Relaxed structures from a DFT study of interstitial Mo in HfS2 (P-3m1)

They can include metastable forms and reference structures, such as a clean host or a free molecule. Learned potentials proposed many of the starting structures, and made any amorphous part.

A periodic cell (Hf18MoS36, charge +4, net moment 2 μB), relaxed in DD-RSH-CAM:
55
Lattice="10.8913 0 0 5.4457 9.4321 0 0 0 11.7602" pbc="T T T"
Hf 3.683 0.05 0.019
Hf 7.218 0.042 0.015
Hf 1.87 3.191 0.024
Hf 9.02 3.186 0.024
Hf 7.252 6.245 0.026
Hf 3.633 6.254 0.028
Hf 10.886 6.304 0.035
Hf 5.444 3.164 0.163
S 10.887 1.976 1.457
S 3.6 2.093 1.511
S 7.292 2.088 1.507
S 5.443 5.296 1.513
S 9.061 5.25 1.47
S 12.714 5.256 1.471
S 10.894 8.412 1.466
S 7.139 8.466 1.45
S 14.637 8.47 1.458
Mo 10.894 0.02 2.933
S 1.704 1.003 4.408
S 9.203 1.006 4.418
S 5.444 1.06 4.4
S 3.63 4.216 4.394
S 7.278 4.225 4.396
S 10.898 4.176 4.354
S 9.05 7.385 4.357
S 12.74 7.38 4.356
S 5.455 7.495 4.408
Hf 10.895 6.309 5.703
Hf 5.456 3.169 5.831
Hf 9.086 3.229 5.84
Hf 12.71 3.22 5.837
Hf 7.324 6.289 5.841
Hf 14.471 6.279 5.841
Hf 12.656 9.424 5.848
Hf 9.122 9.427 5.851
Hf 10.895 0.023 6.21
S 3.601 2.104 7.228
S 7.306 2.096 7.228
S 5.45 5.311 7.219
S 12.671 5.285 7.243
S 10.896 8.359 7.248
S 10.901 2.2 7.338
S 9.12 5.286 7.25
S 7.334 8.369 7.346
S 14.46 8.364 7.336
S 1.881 1.107 10.289
S 9.007 1.103 10.284
S 5.441 7.272 10.284
S 5.444 1.113 10.379
S 3.669 4.188 10.383
S 7.22 4.187 10.378
S 10.894 4.162 10.406
S 9.034 7.377 10.4
S 12.741 7.366 10.398
Hf 10.894 0.014 11.416

A periodic cell (Hf18MoS36, charge +3, net moment 3 μB), relaxed in DD-RSH-CAM:
55
Lattice="10.8913 0 0 5.4457 9.4321 0 0 0 11.7602" pbc="T T T"
Hf 3.68 0.043 0.003
Hf 7.228 0.042 0.003
Hf 1.864 3.19 0.005
Hf 9.033 3.186 0.009
Hf 3.638 6.264 0.013
Hf 7.258 6.259 0.011
Hf 10.893 6.304 0.044
Hf 5.448 3.165 0.13
S 10.894 2.01 1.427
S 7.172 8.458 1.425
S 14.615 8.456 1.431
S 3.603 2.096 1.489
S 7.297 2.094 1.49
S 5.45 5.295 1.496
S 9.063 5.252 1.461
S 12.721 5.254 1.462
S 10.896 8.414 1.46
Mo 10.893 0.02 2.933
S 1.726 1.016 4.436
S 9.168 1.015 4.439
S 5.447 1.059 4.406
S 3.618 4.219 4.403
S 7.278 4.218 4.406
S 10.892 4.177 4.37
S 9.044 7.379 4.377
S 12.738 7.375 4.377
S 5.447 7.463 4.44
Hf 10.894 6.307 5.736
Hf 5.446 3.169 5.822
Hf 3.669 0 5.863
Hf 9.085 3.212 5.855
Hf 12.703 3.208 5.853
Hf 7.307 6.285 5.857
Hf 14.478 6.282 5.862
Hf 12.662 9.428 5.863
Hf 10.881 0.018 6.183
S 3.607 2.111 7.244
S 7.286 2.105 7.242
S 5.445 5.29 7.243
S 9.114 5.279 7.268
S 12.669 5.28 7.264
S 10.893 8.36 7.266
S 10.898 2.193 7.359
S 7.328 8.37 7.354
S 14.454 8.364 7.361
S 1.886 1.107 10.267
S 9.012 1.103 10.269
S 5.445 7.28 10.269
S 5.449 1.112 10.36
S 3.673 4.192 10.363
S 7.228 4.193 10.358
S 10.895 4.182 10.385
S 9.055 7.368 10.382
S 12.733 7.363 10.383
Hf 10.903 0.023 11.443

A periodic cell (Hf18MoS36, charge +2, net moment 2 μB), relaxed in DD-RSH-CAM:
55
Lattice="10.8913 0 0 5.4457 9.4321 0 0 0 11.7602" pbc="T T T"
Hf 3.648 0.02 0.007
Hf 7.232 0.017 0.011
Hf 1.848 3.142 0.005
Hf 9.03 3.143 0.007
Hf 7.241 6.247 0.01
Hf 3.635 6.251 0.018
Hf 5.438 3.137 0.112
Hf 10.886 6.278 0.059
S 10.889 2.049 1.489
S 3.605 2.077 1.491
S 7.278 2.074 1.49
S 9.048 5.22 1.455
S 12.713 5.221 1.459
S 5.44 5.257 1.493
S 7.223 8.403 1.491
S 10.882 8.39 1.457
S 14.546 8.397 1.493
Mo 16.325 9.423 2.933
S 1.765 1.018 4.374
S 5.43 1.024 4.408
S 9.091 1.011 4.376
S 3.601 4.194 4.408
S 7.262 4.194 4.41
S 10.871 4.156 4.373
S 9.034 7.341 4.377
S 12.707 7.338 4.375
S 5.423 7.364 4.376
Hf 5.427 3.135 5.808
Hf 12.679 3.164 5.848
Hf 10.874 6.278 5.754
Hf 9.069 3.168 5.856
Hf 7.281 6.271 5.859
Hf 14.465 6.274 5.862
Hf 9.08 9.399 5.855
Hf 12.663 9.395 5.859
Hf 16.314 9.418 5.963
S 3.593 2.079 7.241
S 7.264 2.072 7.242
S 5.425 5.256 7.239
S 10.876 2.112 7.306
S 9.088 5.245 7.268
S 12.656 5.245 7.262
S 10.872 8.338 7.263
S 7.268 8.364 7.311
S 14.482 8.364 7.32
S 9.046 1.05 10.315
S 1.828 1.052 10.307
S 5.435 7.301 10.316
S 5.439 1.076 10.363
S 3.657 4.17 10.364
S 7.224 4.17 10.358
S 10.887 4.157 10.387
S 9.048 7.342 10.386
S 12.719 7.336 10.386
Hf 5.445 9.425 11.663

A periodic cell (Hf18MoS36, charge +1, net moment 1 μB), relaxed in DD-RSH-CAM:
55
Lattice="10.8913 0 0 5.4457 9.4321 0 0 0 11.7602" pbc="T T T"
Hf 3.645 0.019 0.024
Hf 7.234 0.019 0.024
Hf 1.84 3.139 0.018
Hf 9.035 3.137 0.03
Hf 3.637 6.249 0.027
Hf 7.242 6.241 0.021
Hf 5.434 3.131 0.102
Hf 10.889 6.279 0.059
S 3.609 2.075 1.496
S 7.275 2.07 1.502
S 10.908 2.052 1.513
S 5.442 5.25 1.501
S 9.053 5.218 1.47
S 12.708 5.22 1.466
S 7.231 8.404 1.509
S 10.885 8.381 1.466
S 14.542 8.388 1.504
Mo 16.324 9.423 2.933
S 1.769 1.027 4.362
S 5.427 1.031 4.401
S 9.081 1.01 4.357
S 3.604 4.195 4.401
S 7.258 4.197 4.396
S 10.87 4.164 4.365
S 9.038 7.345 4.364
S 12.702 7.339 4.368
S 5.404 7.362 4.352
Hf 5.424 3.135 5.807
Hf 9.069 3.174 5.845
Hf 12.675 3.165 5.84
Hf 7.277 6.278 5.836
Hf 10.879 6.284 5.763
Hf 14.471 6.279 5.848
Hf 9.077 9.394 5.842
Hf 12.668 9.393 5.842
Hf 16.312 9.411 5.936
S 3.591 2.075 7.237
S 7.262 2.071 7.229
S 5.425 5.254 7.231
S 10.873 2.108 7.291
S 9.073 5.243 7.264
S 12.657 5.242 7.262
S 10.871 8.341 7.263
S 7.265 8.362 7.297
S 14.476 8.364 7.307
S 1.838 1.052 10.324
S 9.046 1.052 10.331
S 5.438 7.304 10.335
S 5.44 1.074 10.363
S 3.655 4.172 10.363
S 7.239 4.172 10.361
S 10.886 4.161 10.393
S 9.05 7.342 10.397
S 12.721 7.339 10.389
Hf 0 0.001 11.69

A periodic cell (Hf18MoS36), relaxed in DD-RSH-CAM:
55
Lattice="10.8913 0 0 5.4457 9.4321 0 0 0 11.7602" pbc="T T T"
Hf 0.013 0.01 0.106
Hf 3.635 0.019 0.066
Hf 7.267 0.022 0.066
Hf 1.834 3.135 0.064
Hf 5.452 3.148 0.1
Hf 9.073 3.141 0.064
Hf 3.654 6.28 0.07
Hf 7.257 6.282 0.067
Hf 10.905 6.295 0.077
S 3.627 2.092 1.516
S 7.277 2.09 1.517
S 9.08 5.239 1.486
S 12.711 5.241 1.492
S 5.453 5.25 1.522
S 10.897 8.382 1.493
S 10.895 2.123 1.586
S 7.284 8.374 1.584
S 14.513 8.374 1.586
Mo 0.002 0.002 2.938
S 1.831 1.063 4.286
S 9.057 1.062 4.291
S 5.446 7.314 4.29
S 5.441 1.055 4.378
S 3.63 4.192 4.38
S 7.261 4.197 4.387
S 10.889 4.187 4.352
S 9.065 7.346 4.356
S 12.715 7.344 4.357
Hf 5.436 3.141 5.796
Hf 9.084 3.154 5.807
Hf 12.687 3.155 5.803
Hf 7.268 6.294 5.81
Hf 10.888 6.289 5.774
Hf 14.506 6.296 5.809
Hf 9.075 9.414 5.807
Hf 12.701 9.418 5.807
Hf 16.333 9.43 5.767
S 3.604 2.087 7.224
S 7.28 2.087 7.222
S 10.89 2.092 7.229
S 12.69 5.245 7.232
S 5.442 5.265 7.226
S 9.092 5.25 7.234
S 7.256 8.389 7.232
S 10.887 8.373 7.232
S 14.522 8.389 7.228
S 1.82 1.048 10.398
S 9.087 1.046 10.402
S 5.452 1.063 10.403
S 3.65 4.19 10.402
S 7.25 4.186 10.401
S 10.9 4.17 10.409
S 5.451 7.346 10.406
S 12.736 7.348 10.41
S 9.061 7.35 10.412

A periodic cell (Hf18MoS36, charge +6), relaxed in DD-RSH-CAM:
55
Lattice="10.8913 0 0 5.4457 9.4321 0 0 0 11.7602" pbc="T T T"
Hf 9.101 3.119 0.045
Hf 0.105 0.024 0.069
Hf 7.223 0.011 0.061
Hf 1.838 3.076 0.086
Hf 10.881 6.298 0.079
Hf 9.106 9.419 0.241
S 7.258 2.089 1.475
S 10.916 2.077 1.508
S 3.695 2.156 1.541
S 9.07 5.237 1.476
S 12.863 5.33 1.528
S 7.25 8.305 1.545
S 5.366 5.252 1.603
S 14.505 8.187 1.551
S 10.959 8.347 1.566
Mo 3.877 6.231 2.944
S 9.115 0.995 4.349
S 10.947 4.212 4.326
S 3.589 4.371 4.322
S 5.326 7.322 4.304
S 1.8 1.067 4.426
S 5.446 1.073 4.395
S 7.222 4.251 4.364
S 9.049 7.342 4.409
S 12.851 7.262 4.378
Hf 9.087 3.152 5.655
Hf 7.264 0.053 5.799
Hf 10.857 6.271 5.8
Hf 3.635 0.02 5.857
Hf 10.894 0.11 5.905
Hf 5.541 3.103 5.859
Hf 12.625 3.12 5.875
Hf 7.373 6.248 5.913
Hf 14.428 6.31 6.197
S 7.321 2.119 7.232
S 3.635 2.187 7.223
S 7.22 8.371 7.249
S 10.947 8.357 7.212
S 10.83 2.16 7.278
S 5.473 5.239 7.271
S 9.118 5.184 7.254
S 14.525 8.468 7.332
S 12.625 5.21 7.367
S 3.647 4.117 10.336
S 12.64 7.369 10.29
S 1.888 1.01 10.438
S 5.417 0.959 10.38
S 9.11 0.951 10.447
S 7.248 4.205 10.398
S 10.972 4.206 10.441
S 5.5 7.342 10.371
S 9.142 7.401 10.383
Hf 14.461 6.292 11.457
Hf 5.475 3.008 11.72
Hf 7.409 6.337 11.715

A periodic cell (Hf18MoS36, charge +5, net moment 1 μB), relaxed in DD-RSH-CAM:
{"group": "P-1", "cell": {"a": 10.891, "b": 10.891, "c": 11.76, "alpha": 90.0, "beta": 90.0, "gamma": 120.0}, "sites": [["Hf", "2i", 0.16, 0.9952, 0.7528], ["Hf", "2i", 0.1609, 0.6639, 0.7517], ["Hf", "2i", 0.1641, 0.66, 0.2478], ["Hf", "2i", 0.1644, 0.0045, 0.2467], ["Hf", "2i", 0.1667, 0.3338, 0.2362], ["Hf", "2i", 0.1671, 0.333, 0.7541], ["Hf", "2i", 0.495, 0.6597, 0.2474], ["Hf", "2i", 0.496, 0.3357, 0.2468], ["Hf", "2i", 0.4985, 0.9997, 0.2786], ["Mo", "1d", 0.5, 0, 0], ["S", "2i", 0.0551, 0.445, 0.876], ["S", "2i", 0.0551, 0.1093, 0.8768], ["S", "2i", 0.0579, 0.1161, 0.3672], ["S", "2i", 0.058, 0.4423, 0.3676], ["S", "2i", 0.0598, 0.7789, 0.8798], ["S", "2i", 0.0599, 0.7802, 0.3647], ["S", "2i", 0.2698, 0.8844, 0.625], ["S", "2i", 0.2791, 0.5593, 0.1195], ["S", "2i", 0.2798, 0.2208, 0.1195], ["S", "2i", 0.2806, 0.559, 0.6348], ["S", "2i", 0.2808, 0.22, 0.6358], ["S", "2i", 0.2915, 0.896, 0.1255], ["S", "2i", 0.3835, 0.442, 0.3672], ["S", "2i", 0.3843, 0.1163, 0.3756], ["S", "2i", 0.3844, 0.7693, 0.3755], ["S", "2i", 0.3905, 0.4446, 0.8766], ["S", "2i", 0.3956, 0.7914, 0.8749], ["S", "2i", 0.396, 0.1035, 0.875]]}
